Hexagonal FeCoPb from first principles

This crystal was built from FeCoGa (P63/mmc) by replacing Ga by Si, then replacing Si by Pb.

VASP relaxed the cell in r2SCAN, with PBE PAW potentials (Fe, Co, Pb_d), a 500 eV cutoff, Gaussian smearing of 0.1 eV. A copy was also relaxed with PBEsol (VASP).

Computing times, on virtual CPUs of a shared Intel Xeon server
Method | k-points | One run
r2SCAN (VASP) | 10×10×7 | not given
r2SCAN (GPAW) | 10×10×7 | 4 min on 8 CPUs
PBEsol (VASP) | 10×10×7 | not given
TM (VASP) | 10×10×7 | not given
TPSS (VASP) | 10×10×7 | not given
RPA@PBEsol (VASP) | n/a | not given
PBEsol+DMFT (w2dynamics) | 14×14×10 | not given
One run is the wall time to compute the 6-atom cell from scratch, at fixed geometry with those k-points, plus any analysis of its bands, orbitals and charges, which differs between methods. The RPA's time for a cell covers about twenty starts of its program, on the primitive cell and several k-meshes, which count as one run. DMFT's k-points and times are for primitive cells, which can have fewer atoms, and one run covers its bands and all the iterations of its loop.

A machine-learned potential finds that this structure, once disturbed, distorts and gains at least 143 meV per atom. r2SCAN tends to overstate a metal's moments. The density of states is a broadened average over interpolated bands, and can be 20% or more from the value at the Fermi level itself. Bulk FeCoPb was computed with parallel spins. At its relaxed geometry under PBEsol, one antiparallel start ends about 20 meV per magnetic atom higher, and no other order was tried. That test may not hold for r2SCAN, which finds much larger moments.

The crystal is hexagonal (P63/mmc). Its primitive cell in JSON:
{"lattice_angstrom": [[4.4926, 0.0, 0.0], [-2.2463, 3.8907, 0.0], [0.0, 0.0, 5.371]], "species": ["Fe", "Fe", "Co", "Co", "Pb", "Pb"], "fractional": [[0.0, 0.0, 0.0], [0.0, 0.0, 0.5], [0.3333, 0.6667, 0.25], [0.6667, 0.3333, 0.75], [0.3333, 0.6667, 0.75], [0.6667, 0.3333, 0.25]]}

Property | r2SCAN | PBEsol
Formation energy (eV/atom) | 0.498 | 0.471
Spin moment per atom (μB) | 1.40 | 1.12
Volume per atom (Å³) | 15.65 | 14.74
Density of states at E_F (states/eV per atom) | 0.54 | 1.19

It has no band gap in r2SCAN, and the states at the Fermi level are mainly Co d and Fe d. LDA in the program GPAW has no result, as it didn't converge within the allowed steps. Dynamical mean-field theory (PBEsol+DMFT in w2dynamics; U = 7.3 eV and J = 0.88 eV on Co d; U = 6.6 eV and J = 0.82 eV on Fe d) describes the paramagnet at 600 K. Such results depend on U and J. The paramagnet is a metal whose carriers scatter strongly off the large moments of Fe, so no mass enhancement is given. It has unscreened d moments of up to 2.5 μB.

At 0 K, the machine-learned potential PET-OMat-S finds it unstable against strain. In r2SCAN it is unstable against its elements. The RPA's numerical error is about 5 meV per atom in a crystal with a clear gap and 15 in one without (40 in a magnetic metal), or at times three times that, so it doesn't resolve smaller differences. Its formation energies count from magnetic elements whose own energies can be 0.1 to 0.2 eV per atom off. In RPA@PBEsol (VASP), at the r2SCAN geometry and so with some strain energy, this crystal's formation energy from the elements is 0.392 eV/atom.